Computed properties of W2TiVO8 (Pmmm)

The starting structure is that of VO2 (P4_2/mnm), with 1/2 of the V replaced by W and 1/4 of the V replaced by Ti in one ordered arrangement.

VASP relaxed the cell in PBE, with PBE PAW potentials (O, Ti_sv, V_sv, W_sv), a 520 eV cutoff, Gaussian smearing of 0.1 eV. A copy was also relaxed with the machine-learned potential PET-OMat-S and r2SCAN (VASP).

Computing times, on virtual CPUs of a shared server
Method | k-points | One run
PBE (VASP) | 11×5×5 | 3.4 min on 2 CPUs
r2SCAN (VASP) | 11×5×5 | 3.6 min on 4 CPUs
PET-OMat-S | n/a | under 1 s on 1 CPU
One run is the wall time to compute the 12-atom cell from scratch, at fixed geometry with those k-points, plus any analysis of its bands, orbitals and charges, which differs between methods.

The properties listed below are for a state without spin. A further run found that under PBEsol, which tends to favour moments less than PBE does, a magnetic state lies lower, so the missing moment very likely comes from the set-up. The density of states is a broadened average over interpolated bands, and can be 20% or more from the value at the Fermi level itself. The k-mesh alone can make changes of about 3% in the density of states, so its trend here is hardly resolved.

Property | Method and value
Formation energy (eV/atom) | PBE gives −2.269
Volume per atom (Å³) | PBE gives 10.87, PET-OMat-S gives 11.51, r2SCAN gives 10.61
Density of states within 0.4 eV of E_F (states/eV per atom) | PBE gives 0.61, r2SCAN gives 0.57

It has no band gap in PBE, and the states at the Fermi level are mainly V d and W d.

At 0 K, PET-OMat-S finds it unstable, with imaginary vibration at the zone centre (down to 250i cm⁻¹).

The crystal is orthorhombic (Pmmm). Its primitive cell in POSCAR format:
W2TiVO8
1.0
0 0 -2.8259
0 -6.8962 0
-6.6955 0 0
O Ti V W
8 1 1 2
Direct
0 0 0.7057
0 0 0.2943
0.5 0.2896 0.5
0.5 0.7104 0.5
0 0.5 0.2071
0 0.5 0.7929
0.5 0.7876 0
0.5 0.2124 0
0.5 0 0.5
0.5 0.5 0
0 0 0
0 0.5 0.5